Crystal record: HoMo2Ni10 (Immm)

The starting structure is that of SmRe2Fe10 (Immm), with Sm replaced by Ho, Fe replaced by Ni, and Re replaced by Mo.

VASP relaxed the atoms and the lattice in PBE, with PBE PAW potentials (Ni_pv, Mo_pv, Ho_3), a 520 eV cutoff, Gaussian smearing of 0.1 eV and 6×6×6 k-points along the computed cell's own vectors. The spins are collinear and spin–orbit coupling is left out, so no moment has an orbital part. An atom's moment is the part within a sphere round it, so the atoms' moments needn't add up to the cell's.

Computing times, on virtual CPUs of a shared server
Method | k-points | Work | Runs | Total CPU time
PBE (VASP) | 6×6×6 | 1 cell of 13 atoms, relaxed | 5 | 11 h
A total includes any relaxation, mostly from another method's geometry, and further runs for band edges, spin states, other properties or references, whose cells and meshes can differ.

The 4f electrons of Ho are frozen in the core, as in Ho³⁺, so no computed moment includes theirs. By Hund's rules the free ion has 10 μB, from spin and orbit together, and a crystal's field can lower that. The PBE formation energy is against the pure elements, each relaxed by the same method, and has no fitted corrections. In a test on known compounds, such values lay typically 0.05 eV per atom from measured enthalpies, and over 0.18 in one case of ten. It doesn't show whether the crystal is stable against other compounds.

Net spin moment of the 13-atom cell, without the 4f electrons of Ho: PBE gives 0.01 μB
Formation energy: PBE gives −0.155 eV/atom
Volume: PBE gives 12.65 Å³ per atom

In PBE the state given has no atom with a moment of 0.1 μB or more, and no gap or one of under 0.1 eV. Its spins started with sizes of 1.5 μB on Ni. The crystal was first relaxed from a start with parallel spins, and two other patterns of signs were then tried at that geometry. Both ended with much the same moments as the first. An order that wasn't tried may lie lower. The relaxation kept the symmetry of the atoms and their starting spins. Any distortions of under 0.02 Å were then averaged out.

The crystal is orthorhombic, Immm (No. 71), with a = 4.658 Å, b = 8.348 Å, c = 8.456 Å. These and the sites are of the conventional cell, and the computed one has 13 atoms.

Element | Site | Position | Spin moment in PBE, without the 4f electrons of Ho (μB)
Ni | 4h | 1/2, 0.2104, 0 | 0.00
Ni | 4j | 1/2, 0, 0.2252 | 0.00
Ni | 8k | 1/4, 1/4, 1/4 | 0.00
Ni | 4g | 0, 0.3532, 0 | 0.00
Mo | 4i | 0, 0, 0.3627 | 0.00
Ho | 2a | 0, 0, 0 | 0.00